ZrMn2Cd3 (P4/mmm)

ZrMn2Cd3 was derived from ZrTi2Zn3 (P4/mmm) by replacing Ti by Mn, then replacing Zn by Cd.

We optimised the atoms and lattice with plane-wave PBEsol in VASP, keeping the symmetry. We then ran r2SCAN (GPAW) and r2SCAN-L (VASP) on the result. For comparison we relaxed it with the machine-learned potential MACE-MPA-0.

Computing times, on virtual CPUs of a shared Intel Xeon server
Method | k-points | One run
PBEsol (VASP) | 7×7×3 | not given
r2SCAN (GPAW) | 7×7×3 | 4.2 min on 8 CPUs
r2SCAN-L (VASP) | 7×7×3 | not given
MACE-MPA-0 | n/a | under 1 s on 1 CPU
PBEsol+DMFT (w2dynamics) | 14×14×4 | not given
One run is the wall time to compute the 12-atom cell from scratch, at fixed geometry with those k-points, plus any analysis of its bands, orbitals and charges, which differs between methods. DMFT's k-points and times are for primitive cells, which can have fewer atoms, and one run covers its bands and all the iterations of its loop.

The formation energy's elemental references include antiferromagnetic fcc Mn. r2SCAN-L is an orbital-free form of r2SCAN, which takes the density's Laplacian in place of the kinetic energy density. The density of states is a broadened average over interpolated bands, and can be 20% or more from the value at the Fermi level itself. Bulk ZrMn2Cd3 was computed with one antiparallel order, which can lower its symmetry. At its relaxed geometry under PBEsol, the parallel order ends about 50 meV per magnetic atom higher, and no other order was tried.

data_ZrMn2Cd3
_symmetry_space_group_name_H-M 'P4/mmm'
_symmetry_Int_Tables_number 123
_cell_length_a 3.165
_cell_length_b 3.165
_cell_length_c 10.798
_cell_angle_alpha 90
_cell_angle_beta 90
_cell_angle_gamma 90
loop_
_atom_site_label
_atom_site_fract_x
_atom_site_fract_y
_atom_site_fract_z
Mn1 0 0 0.3477
Cd1 0.5 0.5 0.5
Cd2 0.5 0.5 0.1915
Zr1 0 0 0

At 0 K, MACE-MPA-0 finds no imaginary vibration in a supercell of 48 atoms. In PBEsol it is unstable against its elements.

Formation energy (eV/atom): PBEsol gives 0.178, MACE-MPA-0 gives 0.128
Volume per atom (Å³): PBEsol gives 18.02, MACE-MPA-0 gives 19.16
Bulk modulus (GPa): MACE-MPA-0 gives 79
Density of states within 0.4 eV of E_F (states/eV per atom): PBEsol gives 0.75, r2SCAN gives 0.54, r2SCAN-L gives 0.67

It has no band gap in PBEsol, and the states at the Fermi level are mainly Mn d and Zr d. Dynamical mean-field theory (PBEsol+DMFT in w2dynamics; U = 6 eV and J = 0.76 eV on Mn d) describes the paramagnet at 600 K. Such results depend on U and J. The paramagnet is a metal whose carriers scatter strongly off the large moments of Mn, so no mass enhancement is given. It has unscreened d moments of up to 3.6 μB.